Relaxed structures: Ta2WMoS8

Biaxial strain was applied to Ta2WMoS8 in the (001) plane. Positive strain is tensile. Indices refer to the conventional cell of the ordered crystal (Cm). The atoms and the rest of the lattice relaxed, so that the only stress is the imposed one.

Ta2WMoS8 (Cm), relaxed in r2SCAN+D3(BJ):
{"group": "Cm", "cell": {"a": 25.066, "b": 3.252, "c": 5.643, "beta": 102.92}, "sites": [["Mo", "2a", 0.3751, 0.5, 0.2099], ["S", "2a", 0.0611, 0.5, 0.899], ["S", "2a", 0.0623, 0, 0.3919], ["S", "2a", 0.1875, 0, 0.5165], ["S", "2a", 0.1888, 0.5, 0.0258], ["S", "2a", 0.3115, 0.5, 0.4751], ["S", "2a", 0.3125, 0, 0.983], ["S", "2a", 0.4377, 0, 0.1076], ["S", "2a", 0.4386, 0.5, 0.6014], ["Ta", "2a", 0.1249, 0, 0.7963], ["Ta", "2a", 0.3751, 0, 0.7049], ["W", "2a", 0.1249, 0.5, 0.2886]]}

Ta2WMoS8 (Cm), +0.8% biaxial strain in the (001) plane, relaxed in r2SCAN+D3(BJ):
{"group": "Cm", "cell": {"a": 25.18, "b": 3.278, "c": 5.632, "beta": 102.54}, "sites": [["Mo", "2a", 0.1249, 0, 0.4597], ["S", "2a", 0.0618, 0, 0.7274], ["S", "2a", 0.0628, 0.5, 0.2353], ["S", "2a", 0.187, 0.5, 0.3559], ["S", "2a", 0.1881, 0, 0.8501], ["S", "2a", 0.3117, 0, 0.6503], ["S", "2a", 0.313, 0.5, 0.1436], ["S", "2a", 0.4372, 0.5, 0.2642], ["S", "2a", 0.4384, 0, 0.7735], ["Ta", "2a", 0.1249, 0.5, 0.9546], ["Ta", "2a", 0.3751, 0.5, 0.5467], ["W", "2a", 0.3751, 0, 0.0387]]}

Ta2WMoS8 (Cm), +0.8% biaxial strain in the (001) plane, relaxed in PBE+D3(BJ):
{"group": "Cm", "cell": {"a": 24.697, "b": 3.258, "c": 5.599, "beta": 102.74}, "sites": [["Mo", "2a", 0.1249, 0, 0.4592], ["S", "2a", 0.06, 0, 0.7251], ["S", "2a", 0.0608, 0.5, 0.2341], ["S", "2a", 0.1889, 0.5, 0.3588], ["S", "2a", 0.1899, 0, 0.8515], ["S", "2a", 0.3098, 0, 0.6483], ["S", "2a", 0.311, 0.5, 0.1411], ["S", "2a", 0.4393, 0.5, 0.2658], ["S", "2a", 0.4403, 0, 0.7754], ["Ta", "2a", 0.1249, 0.5, 0.9558], ["Ta", "2a", 0.3751, 0.5, 0.5453], ["W", "2a", 0.3751, 0, 0.0395]]}

Ta2WMoS8 (Cm), +1.6% biaxial strain in the (001) plane, relaxed in r2SCAN+D3(BJ):
{"group": "Cm", "cell": {"a": 25.275, "b": 3.304, "c": 5.62, "beta": 101.91}, "sites": [["Mo", "2a", 0.1249, 0, 0.4613], ["S", "2a", 0.0623, 0, 0.7326], ["S", "2a", 0.0632, 0.5, 0.2404], ["S", "2a", 0.1866, 0.5, 0.355], ["S", "2a", 0.1876, 0, 0.8491], ["S", "2a", 0.3122, 0, 0.6513], ["S", "2a", 0.3135, 0.5, 0.1445], ["S", "2a", 0.4368, 0.5, 0.2591], ["S", "2a", 0.4379, 0, 0.7683], ["Ta", "2a", 0.1249, 0.5, 0.9559], ["Ta", "2a", 0.3751, 0.5, 0.5453], ["W", "2a", 0.3751, 0, 0.0372]]}

Ta2WMoS8 (Cm), +1.6% biaxial strain in the (001) plane, relaxed in PBE+D3(BJ):
{"group": "Cm", "cell": {"a": 24.782, "b": 3.284, "c": 5.588, "beta": 102.08}, "sites": [["Mo", "2a", 0.1249, 0, 0.4604], ["S", "2a", 0.0605, 0, 0.7302], ["S", "2a", 0.0613, 0.5, 0.2391], ["S", "2a", 0.1885, 0.5, 0.3574], ["S", "2a", 0.1894, 0, 0.85], ["S", "2a", 0.3103, 0, 0.6498], ["S", "2a", 0.3114, 0.5, 0.1425], ["S", "2a", 0.4388, 0.5, 0.2608], ["S", "2a", 0.4398, 0, 0.7703], ["Ta", "2a", 0.1249, 0.5, 0.9569], ["Ta", "2a", 0.3751, 0.5, 0.5443], ["W", "2a", 0.3751, 0, 0.0383]]}

Ta2WMoS8 (Cm), +2.4% biaxial strain in the (001) plane, relaxed in r2SCAN+D3(BJ):
{"group": "Cm", "cell": {"a": 25.349, "b": 3.33, "c": 5.607, "beta": 101.18}, "sites": [["Mo", "2a", 0.1249, 0, 0.4642], ["S", "2a", 0.0628, 0, 0.7397], ["S", "2a", 0.0637, 0.5, 0.2474], ["S", "2a", 0.1862, 0.5, 0.3551], ["S", "2a", 0.1871, 0, 0.849], ["S", "2a", 0.3126, 0, 0.6514], ["S", "2a", 0.3139, 0.5, 0.1445], ["S", "2a", 0.4363, 0.5, 0.2521], ["S", "2a", 0.4374, 0, 0.7612], ["Ta", "2a", 0.125, 0.5, 0.9586], ["Ta", "2a", 0.3751, 0.5, 0.5426], ["W", "2a", 0.3751, 0, 0.0343]]}

Ta2WMoS8 (Cm), +2.4% biaxial strain in the (001) plane, relaxed in PBE+D3(BJ):
{"group": "Cm", "cell": {"a": 24.845, "b": 3.31, "c": 5.577, "beta": 101.31}, "sites": [["Mo", "2a", 0.1249, 0, 0.4631], ["S", "2a", 0.061, 0, 0.7374], ["S", "2a", 0.0618, 0.5, 0.2462], ["S", "2a", 0.188, 0.5, 0.357], ["S", "2a", 0.1889, 0, 0.8495], ["S", "2a", 0.3108, 0, 0.6504], ["S", "2a", 0.3119, 0.5, 0.1429], ["S", "2a", 0.4383, 0.5, 0.2538], ["S", "2a", 0.4393, 0, 0.7631], ["Ta", "2a", 0.125, 0.5, 0.9595], ["Ta", "2a", 0.3751, 0.5, 0.5417], ["W", "2a", 0.3751, 0, 0.0356]]}

Ta2WMoS8 (Cm), +2.4% biaxial strain in the (001) plane, other dimensions held, relaxed in r2SCAN+D3(BJ):
{"group": "Cm", "cell": {"a": 25.557, "b": 3.33, "c": 5.65, "beta": 102.26}, "sites": [["Mo", "2a", 0.1249, 0, 0.4602], ["S", "2a", 0.0631, 0, 0.7304], ["S", "2a", 0.0641, 0.5, 0.2382], ["S", "2a", 0.1857, 0.5, 0.3551], ["S", "2a", 0.1867, 0, 0.8492], ["S", "2a", 0.3131, 0, 0.6513], ["S", "2a", 0.3143, 0.5, 0.1444], ["S", "2a", 0.4359, 0.5, 0.2611], ["S", "2a", 0.4371, 0, 0.7706], ["Ta", "2a", 0.1249, 0.5, 0.9546], ["Ta", "2a", 0.3751, 0.5, 0.5466], ["W", "2a", 0.3751, 0, 0.0383]]}

Ta2WMoS8 (Cm), +2.4% biaxial strain in the (001) plane, other dimensions held, relaxed in PBE+D3(BJ):
{"group": "Cm", "cell": {"a": 25.072, "b": 3.31, "c": 5.615, "beta": 102.49}, "sites": [["Mo", "2a", 0.1249, 0, 0.4595], ["S", "2a", 0.0614, 0, 0.7279], ["S", "2a", 0.0622, 0.5, 0.2369], ["S", "2a", 0.1876, 0.5, 0.3579], ["S", "2a", 0.1885, 0, 0.8507], ["S", "2a", 0.3112, 0, 0.6493], ["S", "2a", 0.3123, 0.5, 0.1418], ["S", "2a", 0.4379, 0.5, 0.263], ["S", "2a", 0.4389, 0, 0.7727], ["Ta", "2a", 0.1249, 0.5, 0.9557], ["Ta", "2a", 0.3751, 0.5, 0.5453], ["W", "2a", 0.3751, 0, 0.0392]]}
